Relaxed structures: VW3

One point defect at a time was put into VW3: W-on-V antisite; W vacancy (next to 8 W). The perfect cell has 32 atoms. Its lattice was held, and the atoms relaxed.

A neutral W-on-V antisite in VW3 (Fm-3m), 32-atom cell, relaxed in r2SCAN (VASP):
{"group": "Fm-3m", "cell": {"a": 12.504}, "sites": [["V", "4b", 0, 0, 0.5], ["V", "24d", 0, 0.25, 0.25], ["W", "4a", 0, 0, 0], ["W", "8c", 0.25, 0.25, 0.25], ["W", "24e", 0, 0, 0.2508], ["W", "32f", 0.125, 0.125, 0.375], ["W", "32f", 0.1257, 0.1257, 0.1257]]}

A neutral W-on-V antisite in VW3 (Fm-3m), 32-atom cell, relaxed in PBEsol (GPAW):
{"group": "Fm-3m", "cell": {"a": 12.433}, "sites": [["V", "4b", 0, 0, 0.5], ["V", "24d", 0, 0.25, 0.25], ["W", "4a", 0, 0, 0], ["W", "8c", 0.25, 0.25, 0.25], ["W", "24e", 0, 0, 0.2508], ["W", "32f", 0.125, 0.125, 0.375], ["W", "32f", 0.1257, 0.1257, 0.1257]]}

A neutral W vacancy (next to 8 W) in VW3 (Fm-3m), 32-atom cell, relaxed in r2SCAN (VASP):
{"group": "Fm-3m", "cell": {"a": 12.504}, "sites": [["V", "8c", 0.25, 0.25, 0.25], ["V", "24e", 0, 0, 0.25], ["W", "4a", 0, 0, 0], ["W", "24d", 0, 0.25, 0.25], ["W", "32f", 0.1221, 0.1221, 0.3779], ["W", "32f", 0.1255, 0.1255, 0.1255]]}

A neutral W vacancy (next to 8 W) in VW3 (Fm-3m), 32-atom cell, relaxed in PBEsol (GPAW):
{"group": "Fm-3m", "cell": {"a": 12.433}, "sites": [["V", "8c", 0.25, 0.25, 0.25], ["V", "24e", 0, 0, 0.25], ["W", "4a", 0, 0, 0], ["W", "24d", 0, 0.25, 0.25], ["W", "32f", 0.1221, 0.1221, 0.3779], ["W", "32f", 0.1255, 0.1255, 0.1255]]}
